Relaxed structures: Nd2CN2O2

Films of Nd2CN2O2 with (10-11) faces were cut to different thicknesses. Each has the bulk's composition, and bare surfaces. The in-plane lattice was held at the bulk's, and all atoms relaxed.

Nd2CN2O2 (P-3m1), spin-polarized, relaxed in r2SCAN:
{"group": "P-3m1", "cell": {"a": 3.883, "c": 8.277}, "sites": [["C", "1a", 0, 0, 0], ["N", "2c", 0, 0, 0.1484], ["Nd", "2d", "1/3", "2/3", 0.3185], ["O", "2d", "1/3", "2/3", 0.6029]]}

The (10-11) surface of Nd2CN2O2 (P-3m1), 6.2 Å film, spin-polarized, relaxed in PBEsol:
14
Lattice="3.8378 0 0 -1.9189 8.8544 0 0 0 18.2253" pbc="T T F"
Nd 0 7.295 6.948
O 0 5.171 7.05
N 1.919 2.193 7.345
O 1.919 6.96 7.91
C 1.919 1.19 8.015
Nd 1.919 4.473 8.132
N 1.919 0.104 8.661
N 0 3.639 9.564
Nd 1.919 8.124 10.094
C 0 2.553 10.21
O 1.919 5.637 10.316
N 0 1.549 10.881
O 0 7.426 11.175
Nd 0 5.302 11.278
